Sc2Pd2Sn (P4/mbm)

This crystal was built from U2Pd2Sn (P4/mbm) by replacing U by Sc.

We optimised the atoms and lattice with plane-wave PBEsol in our DFT code, keeping the symmetry. We then ran the hybrid HSE06 (our DFT code) on the result. For comparison we relaxed it with r2SCAN (VASP).

Computing times, on virtual CPUs of a shared AMD EPYC server
Method | k-points | One run
PBEsol (our DFT code) | 5×5×9 | 37 s on 1 CPU
MS-PBEl (VASP) | 5×5×9 | not given
r2SCAN (VASP) | 5×5×9 | not given
HSE06 (our DFT code) | 5×5×9 | 79 s on 16 CPUs
One run is the wall time to compute the 10-atom cell from scratch, at fixed geometry with those k-points, plus any analysis of its bands, orbitals and charges, which differs between methods.

HSE06 tends to make a metal's bands too wide and its moments too large, so a GGA is often nearer to measurement. The density of states is a broadened average over interpolated bands, and can be 20% or more from the value at the Fermi level itself.

The crystal is tetragonal (P4/mbm). Its primitive cell in extended XYZ format, in Å:
10
Lattice="7.4596 0 0 0 7.4596 0 0 0 3.3242" pbc="T T T"
Pd 2.766 0.964 0
Pd 6.496 2.766 0
Pd 0.964 4.694 0
Pd 4.694 6.496 0
Sn 0 0 0
Sn 3.73 3.73 0
Sc 2.467 6.197 1.662
Sc 6.197 4.993 1.662
Sc 1.263 2.467 1.662
Sc 4.993 1.263 1.662

At 0 K, PBEsol finds no imaginary vibration at the zone centre.

Formation energy (eV/atom): PBEsol gives −0.905, r2SCAN gives −0.909
Volume per atom (Å³): PBEsol gives 18.50, r2SCAN gives 19.07
Bulk modulus (GPa): PBEsol gives 114
Density of states at E_F (states/eV per atom): PBEsol gives 0.60, HSE06 gives 0.44, r2SCAN gives 0.58
Shear modulus (GPa): PBEsol gives 38
Debye temperature from elasticity (K): PBEsol gives 282
Highest phonon at Γ (cm⁻¹): PBEsol gives 242

It has no band gap in PBEsol. It has none in HSE06 either. LDA in our DFT code has no result, as its electronic state failed the program's own checks. The machine-learned potential SevenNet-l3i5 has no result, as it relaxes the parent to another structure.